Relaxed structures: Ag2CuAl9

One point defect at a time was put into Ag2CuAl9: Cu-on-Ag antisite; Ag interstitial. The perfect cell has 36 atoms. Its lattice was held, and the atoms relaxed.

Ag2CuAl9 (P-3), relaxed in r2SCAN:
{"group": "P-3", "cell": {"a": 5.575, "c": 7.105}, "sites": [["Ag", "2d", "1/3", "2/3", 0.6616], ["Al", "3e", 0, 0.5, 0], ["Al", "6g", 0.1642, 0.8356, 0.326], ["Cu", "1a", 0, 0, 0]]}

Ag2CuAl9 (started in P-3), relaxed in PBEsol:
{"group": "P-3m1", "cell": {"a": 5.568, "c": 7.111}, "sites": [["Ag", "2d", "1/3", "2/3", 0.6619], ["Al", "3e", 0, 0.5, 0], ["Al", "6i", 0.1645, 0.3289, 0.3263], ["Cu", "1a", 0, 0, 0]]}

A neutral Cu-on-Ag antisite in Ag2CuAl9 (P-3), 36-atom cell, relaxed in r2SCAN:
{"group": "R3", "cell": {"a": 9.657, "c": 21.314}, "sites": [["Ag", "3a", 0, 0, 0.1134], ["Ag", "3a", 0, 0, 0.7809], ["Ag", "9b", 0.001, 0.3339, 0.2209], ["Al", "9b", 0.0002, 0.8343, 0.5544], ["Al", "9b", 0.0002, 0.8309, 0.2256], ["Al", "9b", 0.0004, 0.5033, 0.4419], ["Al", "9b", 0.0011, 0.1676, 0.0005], ["Al", "9b", 0.0058, 0.5048, 0.1087], ["Al", "9b", 0.1639, 0.6672, 0.5585], ["Al", "9b", 0.1646, 0.0003, 0.3353], ["Al", "9b", 0.1666, 0.0008, 0.6663], ["Al", "9b", 0.1676, 0.8283, 0.1091], ["Cu", "3a", 0, 0, 0.4423], ["Cu", "9b", 0.0018, 0.668, 0.3333]]}

A neutral Cu-on-Ag antisite in Ag2CuAl9 (P-3), 36-atom cell, relaxed in PBEsol:
{"group": "R3", "cell": {"a": 9.644, "c": 21.334}, "sites": [["Ag", "3a", 0, 0, 0.1134], ["Ag", "3a", 0, 0, 0.7811], ["Ag", "9b", 0.0013, 0.3343, 0.221], ["Al", "9b", 0.0001, 0.8309, 0.2255], ["Al", "9b", 0.0002, 0.8343, 0.5544], ["Al", "9b", 0.0004, 0.503, 0.442], ["Al", "9b", 0.0011, 0.1676, 0.0005], ["Al", "9b", 0.0055, 0.5046, 0.1088], ["Al", "9b", 0.164, 0.6671, 0.5585], ["Al", "9b", 0.1649, 0.0003, 0.3352], ["Al", "9b", 0.1665, 0.0008, 0.6663], ["Al", "9b", 0.1676, 0.8285, 0.1092], ["Cu", "3a", 0, 0, 0.4417], ["Cu", "9b", 0.002, 0.6682, 0.3333]]}

A neutral Ag interstitial in Ag2CuAl9 (P-3), 36-atom cell, relaxed in r2SCAN:
37
Lattice="5.5753 0 7.1046 -2.7876 4.8283 7.1046 -2.7876 -4.8283 7.1046" pbc="T T T"
Al 0.064 -1.69 4.794
Al 1.451 0.685 4.8
Al -1.272 0.728 4.898
Cu -0.003 -0.193 7.003
Al -2.784 -0.24 7.146
Al 3.044 0.049 7.058
Al 1.236 2.059 7.139
Al -1.352 2.179 7.207
Al -1.181 -2.446 7.313
Al -2.556 4.592 7.271
Al 1.365 -0.817 9.25
Al 4.321 -0.857 9.431
Al -2.791 -3.221 9.527
Ag -2.721 1.547 9.461
Al -1.328 -0.811 9.559
Al 0.035 1.524 9.627
Ag -1.251 3.972 9.561
Ag 0.002 -3.144 9.658
Ag 2.791 1.369 9.771
Ag 2.857 -1.448 11.496
Al 1.432 -4.299 11.582
Ag -2.679 -1.671 11.981
Al -1.329 0.668 11.981
Al -4.152 0.826 12.04
Ag 0.044 3.085 11.993
Al 2.848 3.08 11.979
Al 1.37 0.679 12.061
Al 0.176 -1.765 12.196
Cu 2.304 -3.053 13.391
Al -1.326 2.391 14.222
Al -2.614 -0.112 14.31
Cu -0.046 0.2 14.313
Al 1.455 2.297 14.285
Al 0.849 -2.041 14.855
Al -1.204 -0.966 16.448
Al 0.021 1.575 16.53
Al 1.512 -0.699 16.939

A neutral Ag interstitial in Ag2CuAl9 (P-3), 36-atom cell, relaxed in PBEsol (doubtful: a reported test of magnetic order or of stability may not show what is said of it):
37
Lattice="5.5681 0 7.1115 -2.784 4.8221 7.1115 -2.784 -4.8221 7.1115" pbc="T T T"
Al 0.064 -1.696 4.766
Al 1.453 0.689 4.794
Al -1.266 0.733 4.908
Cu 0.032 -0.217 6.951
Al -2.781 -0.276 7.127
Al 3.025 0.03 7.062
Al 1.232 2.044 7.152
Al -1.35 2.175 7.214
Al -1.161 -2.443 7.341
Al -2.558 4.614 7.265
Al 1.334 -0.807 9.222
Al 4.33 -0.86 9.42
Ag -2.712 1.549 9.433
Al -2.785 -3.21 9.572
Al -1.336 -0.792 9.578
Ag -1.256 3.983 9.576
Ag -0.007 -3.119 9.693
Al 0.023 1.549 9.66
Ag 2.775 1.333 9.815
Ag 2.834 -1.405 11.455
Al 1.425 -4.289 11.603
Ag -2.676 -1.655 12.002
Al -1.332 0.658 12.006
Al -4.144 0.844 12.028
Ag 0.037 3.084 12.013
Al 2.846 3.081 11.982
Al 1.351 0.686 12.089
Al 0.186 -1.763 12.234
Cu 2.334 -2.998 13.37
Al -1.314 2.363 14.229
Al -2.609 -0.12 14.346
Al 1.455 2.28 14.297
Cu -0.035 0.162 14.366
Al 0.859 -2.097 14.9
Al -1.208 -0.972 16.485
Al 0.011 1.577 16.554
Al 1.514 -0.685 16.947
